Relaxed structures: HgZn7S6Se2

One point defect at a time was put into HgZn7S6Se2: Zn vacancy (site 6 of 7); Se vacancy (site 2 of 2). The perfect cell has 48 atoms. Its lattice was held, and the atoms relaxed.

A neutral Zn vacancy (site 6 of 7) in HgZn7S6Se2 (P3m1), 48-atom cell, spin-polarized, relaxed in r2SCAN (VASP):
{"group": "P31m", "cell": {"a": 6.744, "c": 25.674}, "sites": [["Hg", "3c", 0, 0.3373, 0.6196], ["S", "1a", 0, 0, 0.908], ["S", "2b", "1/3", "2/3", 0.9081], ["S", "3c", 0, 0.3335, 0.7881], ["S", "3c", 0, 0.3346, 0.5252], ["S", "3c", 0, 0.6667, 0.2779], ["S", "3c", 0, 0.6667, 0.0279], ["S", "3c", 0, 0.6698, 0.6686], ["Se", "1a", 0, 0, 0.4103], ["Se", "2b", "1/3", "2/3", 0.4033], ["Se", "3c", 0, 0.3335, 0.1535], ["Zn", "1a", 0, 0, 0.999], ["Zn", "2b", "1/3", "2/3", 0.5013], ["Zn", "2b", "1/3", "2/3", 0.9991], ["Zn", "3c", 0, 0.3329, 0.2497], ["Zn", "3c", 0, 0.3335, 0.8791], ["Zn", "3c", 0, 0.6668, 0.759], ["Zn", "3c", 0, 0.6669, 0.1185], ["Zn", "3c", 0, 0.6801, 0.3692]]}

A neutral Zn vacancy (site 6 of 7) in HgZn7S6Se2 (P3m1), 48-atom cell, spin-polarized, relaxed in PBEsol (VASP):
{"group": "P31m", "cell": {"a": 6.71, "c": 25.514}, "sites": [["Hg", "3c", 0, 0.3381, 0.6196], ["S", "1a", 0, 0, 0.9075], ["S", "2b", "1/3", "2/3", 0.9076], ["S", "3c", 0, 0.3311, 0.525], ["S", "3c", 0, 0.3335, 0.7875], ["S", "3c", 0, 0.6667, 0.0276], ["S", "3c", 0, 0.6671, 0.2785], ["S", "3c", 0, 0.67, 0.6678], ["Se", "1a", 0, 0, 0.4129], ["Se", "2b", "1/3", "2/3", 0.4038], ["Se", "3c", 0, 0.3335, 0.1539], ["Zn", "1a", 0, 0, 0.9987], ["Zn", "2b", "1/3", "2/3", 0.5017], ["Zn", "2b", "1/3", "2/3", 0.9987], ["Zn", "3c", 0, 0.3334, 0.2505], ["Zn", "3c", 0, 0.3334, 0.8786], ["Zn", "3c", 0, 0.6666, 0.7585], ["Zn", "3c", 0, 0.6668, 0.1183], ["Zn", "3c", 0, 0.6819, 0.3699]]}

A neutral Se vacancy (site 2 of 2) in HgZn7S6Se2 (P3m1), 48-atom cell, relaxed in r2SCAN (VASP):
{"group": "P31m", "cell": {"a": 6.744, "c": 25.674}, "sites": [["Hg", "1a", 0, 0, 0.6243], ["Hg", "2b", "1/3", "2/3", 0.6251], ["S", "1a", 0, 0, 0.5251], ["S", "1a", 0, 0, 0.79], ["S", "2b", "1/3", "2/3", 0.5256], ["S", "2b", "1/3", "2/3", 0.7896], ["S", "3c", 0, 0.3285, 0.0307], ["S", "3c", 0, 0.3325, 0.6696], ["S", "3c", 0, 0.3341, 0.274], ["S", "3c", 0, 0.6654, 0.9101], ["Se", "2b", "1/3", "2/3", 0.1485], ["Se", "3c", 0, 0.6668, 0.4006], ["Zn", "1a", 0, 0, 0.2547], ["Zn", "1a", 0, 0, 0.8817], ["Zn", "2b", "1/3", "2/3", 0.2418], ["Zn", "2b", "1/3", "2/3", 0.8812], ["Zn", "3c", 0, 0.2615, 0.1219], ["Zn", "3c", 0, 0.333, 0.7612], ["Zn", "3c", 0, 0.3339, 0.3654], ["Zn", "3c", 0, 0.6652, 0.0017], ["Zn", "3c", 0, 0.6659, 0.497]]}

A neutral Se vacancy (site 2 of 2) in HgZn7S6Se2 (P3m1), 48-atom cell, relaxed in PBEsol (VASP):
{"group": "P31m", "cell": {"a": 6.71, "c": 25.514}, "sites": [["Hg", "1a", 0, 0, 0.6235], ["Hg", "2b", "1/3", "2/3", 0.6248], ["S", "1a", 0, 0, 0.5247], ["S", "1a", 0, 0, 0.7907], ["S", "2b", "1/3", "2/3", 0.5256], ["S", "2b", "1/3", "2/3", 0.7898], ["S", "3c", 0, 0.3272, 0.0327], ["S", "3c", 0, 0.3298, 0.2725], ["S", "3c", 0, 0.3321, 0.6692], ["S", "3c", 0, 0.6649, 0.9113], ["Se", "2b", "1/3", "2/3", 0.1494], ["Se", "3c", 0, 0.6642, 0.3998], ["Zn", "1a", 0, 0, 0.2417], ["Zn", "1a", 0, 0, 0.8827], ["Zn", "2b", "1/3", "2/3", 0.2436], ["Zn", "2b", "1/3", "2/3", 0.8815], ["Zn", "3c", 0, 0.268, 0.1246], ["Zn", "3c", 0, 0.3296, 0.3639], ["Zn", "3c", 0, 0.3325, 0.7608], ["Zn", "3c", 0, 0.6647, 0.0031], ["Zn", "3c", 0, 0.6656, 0.4964]]}
